ScGaWO6 (P-31c)

ScGaWO6 was modelled from InGaWO6 (P-31c) by replacing In by Sc.

How was it computed?
We optimised the atoms and lattice with plane-wave r2SCAN in VASP, keeping the symmetry. We then ran the hybrid HSE06 (VASP) on the result. For comparison we relaxed it with PBEsol (VASP) and the machine-learned potential PET-OMat-S+D3(BJ).

Computing times, on virtual CPUs of a shared Intel Xeon server
Method | k-points | One run
r2SCAN (VASP) | 5×5×3 | not given
PBEsol (VASP) | 5×5×3 | not given
rSCAN (GPAW) | 5×5×3 | 34 min on 8 CPUs
DD-RSH-CAM (VASP) | 3×3×1 | not given
HSE06 (VASP) | 3×3×2 | not given
PET-OMat-S+D3(BJ) | n/a | under 1 s on 1 CPU
One run is the wall time to compute the 18-atom cell from scratch, at fixed geometry with those k-points, plus any analysis of its bands, orbitals and charges, which differs between methods. One run of DD-RSH-CAM (VASP) leaves out the run for its permittivity. Semilocal runs correct the energies, forces and stresses of HSE06 (VASP) for a coarse k-mesh, and a single run's time leaves them out.

Spin-orbit coupling is left out of the properties listed below, though the crystal holds W. The HSE06 k-mesh is coarse, which can put its gap about 0.05 eV off.

Where are the atoms?
data_ScGaWO6
_symmetry_space_group_name_H-M 'P-31c'
_symmetry_Int_Tables_number 163
_cell_length_a 5.038
_cell_length_b 5.038
_cell_length_c 9.174
_cell_angle_alpha 90
_cell_angle_beta 90
_cell_angle_gamma 120
loop_
_atom_site_label
_atom_site_fract_x
_atom_site_fract_y
_atom_site_fract_z
O1 0.3535 0.0087 0.1342
Ga1 0.3333 0.6667 0.25
Sc1 0 0 0
W1 0.6667 0.3333 0.25

Sc has 6 O at 2.15 Å; Ga has 6 O at 1.98 Å; W has 6 O at 1.93 Å.

What does the calculation predict?
Property | Method and value
Band gap (eV) | r2SCAN gives 3.10, HSE06 gives 4.13, PBEsol gives 2.64
Formation energy (eV/atom) | r2SCAN gives −2.652, PBEsol gives −2.490
Volume per atom (Å³) | r2SCAN gives 11.20, PBEsol gives 11.13, PET-OMat-S+D3(BJ) gives 11.38
Mean static permittivity | PBEsol gives 47.1
Bulk modulus (GPa) | r2SCAN gives 184, PBEsol gives 177, PET-OMat-S+D3(BJ) gives 170
Harmonic-mean electron mass (m_e) | PBEsol gives 0.909
Harmonic-mean hole mass (m_e) | HSE06 gives 2.45
Long-wavelength refractive index | PBEsol gives 2.36

In r2SCAN the gap is indirect; the valence edge is mainly O p.

What is known of its stability?
At 0 K, PBEsol finds no imaginary vibration at the zone centre.